Relaxed structures: Ag2ZnSnS4

The Zn and Ag atoms of Ag2ZnSnS4 were arranged in different patterns on the sites that they share. All patterns used one cell of 16 atoms with 6 of these sites, and the atoms and the lattice relaxed.

Ag2ZnSnS4 (Fmm2), relaxed in PBEsol (VASP):
{"group": "Fmm2", "cell": {"a": 7.741, "b": 7.743, "c": 11.876}, "sites": [["Ag", "8b", 0.25, 0.25, 0.25], ["S", "8c", 0, 0.243, 0.8824], ["S", "8d", 0.2428, 0, 0.1176], ["Sn", "4a", 0, 0, 0.5], ["Zn", "4a", 0, 0, 0]]}

Ag2ZnSnS4 (Fmm2), relaxed in WC (SIESTA):
{"group": "Fmm2", "cell": {"a": 7.77, "b": 7.771, "c": 12.037}, "sites": [["Ag", "8b", 0.25, 0.25, 0.25], ["S", "8c", 0, 0.2423, 0.8818], ["S", "8d", 0.2421, 0, 0.1182], ["Sn", "4a", 0, 0, 0.5], ["Zn", "4a", 0, 0, 0]]}

Ag2ZnSnS4 (C2), relaxed in PBEsol (VASP):
{"group": "C2", "cell": {"a": 8.086, "b": 10.9, "c": 5.718, "beta": 134.99}, "sites": [["Ag", "2a", 0, 0.9999, 0], ["Ag", "2b", 0, 0.2499, 0.5], ["S", "4c", 0.231, 0.6293, 0.488], ["S", "4c", 0.2431, 0.8708, 0.9741], ["Sn", "2a", 0, 0.5, 0], ["Zn", "2b", 0, 0.75, 0.5]]}

Ag2ZnSnS4 (C2), relaxed in WC (SIESTA):
{"group": "C2", "cell": {"a": 8.156, "b": 10.939, "c": 5.767, "beta": 134.99}, "sites": [["Ag", "2a", 0, 0, 0], ["Ag", "2b", 0, 0.2497, 0.5], ["S", "4c", 0.2327, 0.6296, 0.9751], ["S", "4c", 0.2426, 0.8704, 0.5099], ["Sn", "2a", 0, 0.5, 0], ["Zn", "2b", 0, 0.7502, 0.5]]}

Ag2ZnSnS4 (Ama2), relaxed in WC (SIESTA):
{"group": "Ama2", "cell": {"a": 8.078, "b": 8.148, "c": 11.084}, "sites": [["Ag", "4a", 0, 0, 0.0065], ["Ag", "4b", 0.25, 0.2639, 0.7488], ["S", "4b", 0.25, 0.0121, 0.8784], ["S", "4b", 0.25, 0.0183, 0.3789], ["S", "8c", 0.0051, 0.2626, 0.1189], ["Sn", "4b", 0.25, 0.2765, 0.2504], ["Zn", "4a", 0, 0, 0.4993]]}

Ag2ZnSnS4 (Aem2), relaxed in WC (SIESTA):
{"group": "Aem2", "cell": {"a": 8.116, "b": 8.045, "c": 11.179}, "sites": [["Ag", "4a", 0, 0, 0.0012], ["Ag", "4c", 0.2561, 0.25, 0.7493], ["S", "4c", 0.0064, 0.25, 0.1328], ["S", "4c", 0.4963, 0.25, 0.1111], ["S", "8d", 0.2607, 0.0035, 0.3803], ["Sn", "4c", 0.2538, 0.25, 0.2507], ["Zn", "4b", 0.5, 0, 0.4945]]}
